Relaxed structures: SrCaAg2Cu2Si4

In SrCaAg2Cu2Si4, every Cu atom was replaced by Ni, Zn or Au. Each began in the structure of SrCaAg2Cu2Si4, and the atoms and the lattice relaxed within its symmetry.

SrCaAg2Cu2Si4 (C222), relaxed in PBEsol (our DFT code):
{"group": "C222", "cell": {"a": 5.932, "b": 10.144, "c": 5.889}, "sites": [["Ag", "4k", 0.25, 0.25, 0.7528], ["Ca", "2a", 0, 0, 0], ["Cu", "4k", 0.25, 0.25, 0.2473], ["Si", "4g", 0, 0.3845, 0], ["Si", "4h", 0, 0.1162, 0.5], ["Sr", "2c", 0, 0.5, 0.5]]}

SrCaAg2Cu2Si4 (C222), relaxed in LDA (GPAW):
{"group": "C222", "cell": {"a": 5.881, "b": 10.057, "c": 5.836}, "sites": [["Ag", "4k", 0.25, 0.25, 0.7529], ["Ca", "2a", 0, 0, 0], ["Cu", "4k", 0.25, 0.25, 0.2472], ["Si", "4g", 0, 0.3842, 0], ["Si", "4h", 0, 0.1165, 0.5], ["Sr", "2c", 0, 0.5, 0.5]]}

SrCaAg2Cu2Si4 (C222), relaxed in mBEEF (VASP):
{"group": "C222", "cell": {"a": 5.992, "b": 10.154, "c": 5.955}, "sites": [["Ag", "4k", 0.25, 0.25, 0.7535], ["Ca", "2a", 0, 0, 0], ["Cu", "4k", 0.25, 0.25, 0.2491], ["Si", "4g", 0, 0.385, 0], ["Si", "4h", 0, 0.1155, 0.5], ["Sr", "2c", 0, 0.5, 0.5]]}

SrCaAg2Cu2Si4 (C222), relaxed in HSE06 (our DFT code):
{"group": "C222", "cell": {"a": 6.01, "b": 10.267, "c": 5.972}, "sites": [["Ag", "4k", 0.25, 0.25, 0.7528], ["Ca", "2a", 0, 0, 0], ["Cu", "4k", 0.25, 0.25, 0.247], ["Si", "4g", 0, 0.3867, 0], ["Si", "4h", 0, 0.1138, 0.5], ["Sr", "2c", 0, 0.5, 0.5]]}

SrCaAg2Ni2Si4 (C222), relaxed in mBEEF (VASP):
{"group": "C222", "cell": {"a": 5.962, "b": 9.862, "c": 5.98}, "sites": [["Ag", "4k", 0.25, 0.25, 0.7534], ["Ca", "2a", 0, 0, 0], ["Ni", "4k", 0.25, 0.25, 0.249], ["Si", "4g", 0, 0.3788, 0], ["Si", "4h", 0, 0.1219, 0.5], ["Sr", "2c", 0, 0.5, 0.5]]}

SrCaAg2Zn2Si4 (C222), relaxed in PBEsol (our DFT code):
{"group": "C222", "cell": {"a": 5.959, "b": 10.431, "c": 5.945}, "sites": [["Ag", "4k", 0.25, 0.25, 0.7522], ["Ca", "2a", 0, 0, 0], ["Si", "4g", 0, 0.3878, 0], ["Si", "4h", 0, 0.1125, 0.5], ["Sr", "2c", 0, 0.5, 0.5], ["Zn", "4k", 0.25, 0.25, 0.2482]]}

SrCaAg2Zn2Si4 (C222), relaxed in mBEEF (VASP):
{"group": "C222", "cell": {"a": 6.056, "b": 10.481, "c": 6.041}, "sites": [["Ag", "4k", 0.25, 0.25, 0.7533], ["Ca", "2a", 0, 0, 0], ["Si", "4g", 0, 0.3884, 0], ["Si", "4h", 0, 0.1118, 0.5], ["Sr", "2c", 0, 0.5, 0.5], ["Zn", "4k", 0.25, 0.25, 0.2495]]}

SrCaAg2Zn2Si4 (C222), relaxed in HSE06 (our DFT code):
{"group": "C222", "cell": {"a": 6.049, "b": 10.567, "c": 6.021}, "sites": [["Ag", "4k", 0.25, 0.25, 0.7521], ["Ca", "2a", 0, 0, 0], ["Si", "4g", 0, 0.3895, 0], ["Si", "4h", 0, 0.1107, 0.5], ["Sr", "2c", 0, 0.5, 0.5], ["Zn", "4k", 0.25, 0.25, 0.2484]]}

SrCaAg2Au2Si4 (C222), relaxed in PBEsol (our DFT code):
{"group": "C222", "cell": {"a": 6.101, "b": 10.242, "c": 6.062}, "sites": [["Ag", "4k", 0.25, 0.25, 0.752], ["Au", "4k", 0.25, 0.25, 0.2473], ["Ca", "2a", 0, 0, 0], ["Si", "4g", 0, 0.3866, 0], ["Si", "4h", 0, 0.1139, 0.5], ["Sr", "2c", 0, 0.5, 0.5]]}

SrCaAg2Au2Si4 (C222), relaxed in LDA (GPAW):
{"group": "C222", "cell": {"a": 6.059, "b": 10.157, "c": 6.02}, "sites": [["Ag", "4k", 0.25, 0.25, 0.7521], ["Au", "4k", 0.25, 0.25, 0.2473], ["Ca", "2a", 0, 0, 0], ["Si", "4g", 0, 0.3865, 0], ["Si", "4h", 0, 0.1141, 0.5], ["Sr", "2c", 0, 0.5, 0.5]]}

SrCaAg2Au2Si4 (C222), relaxed in mBEEF (VASP):
{"group": "C222", "cell": {"a": 6.156, "b": 10.177, "c": 6.122}, "sites": [["Ag", "4k", 0.25, 0.25, 0.7526], ["Au", "4k", 0.25, 0.25, 0.2463], ["Ca", "2a", 0, 0, 0], ["Si", "4g", 0, 0.3862, 0], ["Si", "4h", 0, 0.1144, 0.5], ["Sr", "2c", 0, 0.5, 0.5]]}

SrCaAg2Au2Si4 (C222), relaxed in HSE06 (our DFT code):
{"group": "C222", "cell": {"a": 6.163, "b": 10.328, "c": 6.129}, "sites": [["Ag", "4k", 0.25, 0.25, 0.7519], ["Au", "4k", 0.25, 0.25, 0.247], ["Ca", "2a", 0, 0, 0], ["Si", "4g", 0, 0.3879, 0], ["Si", "4h", 0, 0.1125, 0.5], ["Sr", "2c", 0, 0.5, 0.5]]}

SrCaAg2Au2Si4 (C222), held on the lattice of SrCaAg2Cu2Si4, relaxed in r2SCAN (our DFT code):
{"group": "C222", "cell": {"a": 5.989, "b": 10.209, "c": 5.951}, "sites": [["Ag", "4k", 0.25, 0.25, 0.7517], ["Au", "4k", 0.25, 0.25, 0.2476], ["Ca", "2a", 0, 0, 0], ["Si", "4g", 0, 0.3887, 0], ["Si", "4h", 0, 0.1118, 0.5], ["Sr", "2c", 0, 0.5, 0.5]]}

SrCaAg2Au2Si4 (C222), held on the lattice of SrCaAg2Cu2Si4, relaxed in PBEsol (our DFT code):
{"group": "C222", "cell": {"a": 5.932, "b": 10.144, "c": 5.889}, "sites": [["Ag", "4k", 0.25, 0.25, 0.7516], ["Au", "4k", 0.25, 0.25, 0.248], ["Ca", "2a", 0, 0, 0], ["Si", "4g", 0, 0.3882, 0], ["Si", "4h", 0, 0.1122, 0.5], ["Sr", "2c", 0, 0.5, 0.5]]}

SrCaAg2Au2Si4 (C222), held on the lattice of SrCaAg2Cu2Si4, relaxed in mBEEF (VASP):
{"group": "C222", "cell": {"a": 5.993, "b": 10.155, "c": 5.953}, "sites": [["Ag", "4k", 0.25, 0.25, 0.7518], ["Au", "4k", 0.25, 0.25, 0.2474], ["Ca", "2a", 0, 0, 0], ["Si", "4g", 0, 0.3876, 0], ["Si", "4h", 0, 0.1128, 0.5], ["Sr", "2c", 0, 0.5, 0.5]]}

SrCaAg2Au2Si4 (C222), held on the lattice of SrCaAg2Cu2Si4, relaxed in HSE06 (our DFT code):
{"group": "C222", "cell": {"a": 6.01, "b": 10.267, "c": 5.972}, "sites": [["Ag", "4k", 0.25, 0.25, 0.7515], ["Au", "4k", 0.25, 0.25, 0.2477], ["Ca", "2a", 0, 0, 0], ["Si", "4g", 0, 0.3891, 0], ["Si", "4h", 0, 0.1113, 0.5], ["Sr", "2c", 0, 0.5, 0.5]]}
